Relaxed structures: Hf2TiC3

Biaxial strain was applied to Hf2TiC3 in the (001) plane. Positive strain is tensile. Indices refer to the conventional cell of the ordered crystal (P2/m). On the cubic axes of the simpler crystal in which Ti and Hf aren't told apart, (001) is of the type {111}. The atoms and the rest of the lattice relaxed, so that the only stress is the imposed one.

Hf2TiC3 (P2/m), -1.2% biaxial strain in the (001) plane, relaxed in PBEsol (VASP):
{"group": "P2/m", "cell": {"a": 5.461, "b": 3.157, "c": 7.871, "beta": 90.05}, "sites": [["C", "1c", 0, 0, 0.5], ["C", "1h", 0.5, 0.5, 0.5], ["C", "2m", 0.3278, 0, 0.1734], ["C", "2n", 0.1606, 0.5, 0.8294], ["Hf", "1a", 0, 0, 0], ["Hf", "1e", 0.5, 0.5, 0], ["Hf", "2m", 0.3319, 0, 0.6639], ["Ti", "2n", 0.1656, 0.5, 0.3356]]}

Hf2TiC3 (P2/m), -2.4% biaxial strain in the (001) plane, relaxed in PBEsol (VASP):
{"group": "P2/m", "cell": {"a": 5.395, "b": 3.119, "c": 7.925, "beta": 90.05}, "sites": [["C", "1c", 0, 0, 0.5], ["C", "1h", 0.5, 0.5, 0.5], ["C", "2m", 0.3276, 0, 0.1737], ["C", "2n", 0.1605, 0.5, 0.8294], ["Hf", "1a", 0, 0, 0], ["Hf", "1e", 0.5, 0.5, 0], ["Hf", "2m", 0.3321, 0, 0.6641], ["Ti", "2n", 0.1658, 0.5, 0.3359]]}

Hf2TiC3 (P2/m), -3.6% biaxial strain in the (001) plane, relaxed in PBEsol (VASP):
{"group": "P2/m", "cell": {"a": 5.328, "b": 3.08, "c": 7.982, "beta": 90.05}, "sites": [["C", "1c", 0, 0, 0.5], ["C", "1h", 0.5, 0.5, 0.5], ["C", "2m", 0.3273, 0, 0.174], ["C", "2n", 0.1603, 0.5, 0.8293], ["Hf", "1a", 0, 0, 0], ["Hf", "1e", 0.5, 0.5, 0], ["Hf", "2m", 0.3322, 0, 0.6643], ["Ti", "2n", 0.166, 0.5, 0.3361]]}

Hf2TiC3 (P2/m), -3.6% biaxial strain in the (001) plane, other dimensions held, relaxed in PBEsol (VASP):
{"group": "P2/m", "cell": {"a": 5.328, "b": 3.08, "c": 7.816, "beta": 90.05}, "sites": [["C", "1c", 0, 0, 0.5], ["C", "1h", 0.5, 0.5, 0.5], ["C", "2m", 0.3271, 0, 0.1743], ["C", "2n", 0.16, 0.5, 0.8291], ["Hf", "1a", 0, 0, 0], ["Hf", "1e", 0.5, 0.5, 0], ["Hf", "2m", 0.3321, 0, 0.6642], ["Ti", "2n", 0.1659, 0.5, 0.3363]]}
